Tetragonal CoPtCu6 from first principles

The starting structure is that of Fe3Pt (P4/mmm), with Fe replaced by Cu and half of the Pt replaced by Co in one ordered arrangement.

Method
The DFT code relaxed the cell in PBE, with the DFT code's soft PAW datasets, plane waves to 420 eV, Gaussian smearing of 0.1 eV. That geometry also served for r2SCAN. A copy was also relaxed with the machine-learned potential MACE-MPA-0.

Computing times, on virtual CPUs of a shared Intel Xeon (Granite Rapids) server
Method | k-points | One run
PBE | 10×10×5 | 2.4 min on 4 CPUs
r2SCAN | 10×10×5 | 3.9 min on 8 CPUs
MACE-MPA-0 | n/a | under 1 s on 1 CPU
One run is the wall time to compute the 8-atom cell from scratch, at fixed geometry with those k-points, plus any analysis of its bands, orbitals and charges, which differs between methods.

The density of states is a broadened average over interpolated bands, and can be 20% or more from the value at the Fermi level itself. Bulk CoPtCu6 was computed with parallel spins. At its relaxed geometry under PBE, the lower of two antiparallel starts ends within 15 meV per magnetic atom, so the true order is left open.

Properties
Property | PBE | MACE-MPA-0 | r2SCAN
Formation energy (eV/atom) | 0.023 | 0.014 | n/a
Spin moment per atom (μB) | 0.18 | n/a | 0.24
Volume per atom (Å³) | 12.37 | 12.41 | n/a
Bulk modulus (GPa) | n/a | 147 | n/a
Density of states at E_F (states/eV per atom) | 0.77 | n/a | 0.54

It has no band gap in PBE, and the states at the Fermi level are mainly Co d and Cu d.

Stability
At 0 K, MACE-MPA-0 finds no imaginary vibration in a supercell of 32 atoms. In PBE it is unstable against its elements.

Structure
The crystal is tetragonal (P4/mmm). Its primitive cell in POSCAR format:
CoPtCu6
1.0
3.6929 0 0
0 3.6929 0
0 0 7.2566
Co Cu Pt
1 6 1
Direct
0.5 0.5 0.5
0 0.5 0.7401
0.5 0 0.7401
0 0 0
0 0.5 0.2599
0.5 0 0.2599
0 0 0.5
0.5 0.5 0